Relaxed structures: Ga7P6As

Shear strain was applied to Ga7P6As between [0001] and [1-100]. The strain is the decrease of the right angle between them, in hundredths of a radian. Indices refer to the conventional cell of the ordered crystal (R3m). On the cubic axes of the simpler crystal in which P and As aren't told apart, [0001] is of the type <111> and [1-100] is of the type <211>. Only the atoms relaxed in the strained cells.

Ga7P6As (R3m), +2.25% shear strain between [0001] and [1-100], relaxed in PBE (VASP):
{"group": "Cm", "cell": {"a": 6.784, "b": 3.916, "c": 22.445, "beta": 94.49}, "sites": [["As", "2a", 0.3202, 0.5, 0.4645], ["Ga", "2a", 0.0005, 0, 0], ["Ga", "2a", 0.0731, 0.5, 0.7168], ["Ga", "2a", 0.1419, 0, 0.4246], ["Ga", "2a", 0.2143, 0.5, 0.1416], ["Ga", "2a", 0.2868, 0, 0.8584], ["Ga", "2a", 0.36, 0.5, 0.5753], ["Ga", "2a", 0.4281, 0, 0.2832], ["P", "2a", 0.037, 0.5, 0.6102], ["P", "2a", 0.1051, 0, 0.3183], ["P", "2a", 0.1775, 0.5, 0.0351], ["P", "2a", 0.2502, 0, 0.7519], ["P", "2a", 0.3914, 0, 0.1767], ["P", "2a", 0.4638, 0.5, 0.8935]]}

Ga7P6As (R3m), +4.5% shear strain between [0001] and [1-100], relaxed in PBE (VASP):
{"group": "Cm", "cell": {"a": 6.785, "b": 3.916, "c": 22.398, "beta": 93.21}, "sites": [["As", "2a", 0.319, 0.5, 0.4646], ["Ga", "2a", 0.001, 0, 0], ["Ga", "2a", 0.0739, 0.5, 0.7168], ["Ga", "2a", 0.1424, 0, 0.4246], ["Ga", "2a", 0.2149, 0.5, 0.1416], ["Ga", "2a", 0.2876, 0, 0.8584], ["Ga", "2a", 0.3613, 0.5, 0.5753], ["Ga", "2a", 0.4285, 0, 0.2832], ["P", "2a", 0.0369, 0.5, 0.6102], ["P", "2a", 0.1042, 0, 0.3183], ["P", "2a", 0.1767, 0.5, 0.0351], ["P", "2a", 0.2496, 0, 0.7519], ["P", "2a", 0.3906, 0, 0.1767], ["P", "2a", 0.4633, 0.5, 0.8935]]}

Ga7P6As (R3m), +6.75% shear strain between [0001] and [1-100], relaxed in PBE (VASP):
{"group": "Cm", "cell": {"a": 6.787, "b": 3.916, "c": 22.355, "beta": 91.93}, "sites": [["As", "2a", 0.3171, 0.5, 0.4646], ["Ga", "2a", 0.0017, 0, 0], ["Ga", "2a", 0.0755, 0.5, 0.7168], ["Ga", "2a", 0.1422, 0, 0.4246], ["Ga", "2a", 0.2149, 0.5, 0.1416], ["Ga", "2a", 0.289, 0, 0.8584], ["Ga", "2a", 0.3634, 0.5, 0.5752], ["Ga", "2a", 0.4281, 0, 0.2832], ["P", "2a", 0.0375, 0.5, 0.6102], ["P", "2a", 0.1024, 0, 0.3183], ["P", "2a", 0.176, 0.5, 0.0351], ["P", "2a", 0.2498, 0, 0.7519], ["P", "2a", 0.3892, 0, 0.1767], ["P", "2a", 0.4632, 0.5, 0.8935]]}
